Relaxed structures: AlGaAs2

The Ga and Al atoms of AlGaAs2 were arranged in different patterns on the sites that they share. All patterns used one cell of 16 atoms with 8 of these sites, and the atoms and the lattice relaxed.

AlGaAs2 (Ima2), relaxed in PBEsol (VASP):
{"group": "Ima2", "cell": {"a": 8.022, "b": 8.021, "c": 11.347}, "sites": [["Al", "4a", 0, 0, 0.4998], ["Al", "4b", 0.25, 0.2492, 0.25], ["As", "4b", 0.25, 0.0002, 0.875], ["As", "4b", 0.25, 0.5002, 0.8751], ["As", "8c", 0.0001, 0.2499, 0.625], ["Ga", "4a", 0, 0, 0.0001], ["Ga", "4b", 0.25, 0.75, 0.25]]}

AlGaAs2 (F-43m), relaxed in PBEsol (VASP):
{"group": "F-43m", "cell": {"a": 11.345}, "sites": [["Al", "16e", 0.1252, 0.1252, 0.8748], ["As", "4c", 0.25, 0.25, 0.25], ["As", "4d", 0.25, 0.25, 0.75], ["As", "24f", 0, 0, 0.2499], ["Ga", "16e", 0.1249, 0.1249, 0.3751]]}
